Computed properties of FePt3Ni8 (P2/m)

The starting structure is that of PtNi3 (Pm-3m), with 1/9 of the Ni replaced by Fe in one ordered arrangement.

Method
We optimised the atoms and lattice with plane-wave PBEsol in VASP, keeping the symmetry. We then ran r2SCAN (VASP) on the result. For comparison we relaxed it with the machine-learned potential SevenNet-l3i5.

Computing times, on virtual CPUs of a shared Intel Xeon server
Method | k-points | One run
PBEsol (VASP) | 6×9×4 | not given
r2SCAN (VASP) | 6×9×4 | not given
SevenNet-l3i5 | n/a | under 1 s on 1 CPU
PBEsol+DMFT (w2dynamics) | 10×8×4 | 21 min on 16 CPUs
One run is the wall time to compute the 12-atom cell from scratch, at fixed geometry with those k-points, plus any analysis of its bands, orbitals and charges, which differs between methods. DMFT's k-points and times are for primitive cells, which can have fewer atoms, and one run covers its bands and all the iterations of its loop.

The spins were started parallel, and another order may lie lower. The k-mesh alone can make changes of about 3% in the density of states, so its trend here is hardly resolved.

Structure
data_FePt3Ni8
_symmetry_space_group_name_H-M 'P2/m'
_symmetry_Int_Tables_number 10
_cell_length_a 5.104
_cell_length_b 3.606
_cell_length_c 8.061
_cell_angle_alpha 90
_cell_angle_beta 108.41
_cell_angle_gamma 90
loop_
_atom_site_label
_atom_site_fract_x
_atom_site_fract_y
_atom_site_fract_z
Fe1 0 0.5 0
Ni1 0.5 0.5 0
Ni2 0.333 0 0.1664
Ni3 0.1677 0.5 0.3322
Ni4 0 0 0.5
Ni5 0.3318 0.5 0.664
Pt1 0.8327 0 0.1672
Pt2 0.5 0 0.5

Stability
At 0 K, SevenNet-l3i5 finds no imaginary vibration in a supercell of 48 atoms.

Properties
Property | Method and value
Formation energy (eV/atom) | PBEsol gives −0.097, SevenNet-l3i5 gives −0.114
Spin moment per atom (μB) | PBEsol gives 0.75, r2SCAN gives 0.87
Volume per atom (Å³) | PBEsol gives 11.73, SevenNet-l3i5 gives 12.13
Bulk modulus (GPa) | SevenNet-l3i5 gives 204

It has no band gap in PBEsol, and the states at the Fermi level are mainly Ni d. Dynamical mean-field theory (PBEsol+DMFT in w2dynamics; U = 6.6 eV and J = 0.82 eV on Fe d; U = 8.5 eV and J = 0.93 eV on Ni d) describes the paramagnet at 600 K. Such results depend on U and J. The paramagnet is a metal whose carriers scatter off the localised d electrons of Fe, so no mass enhancement is given. It has unscreened d moments of up to 2.6 μB.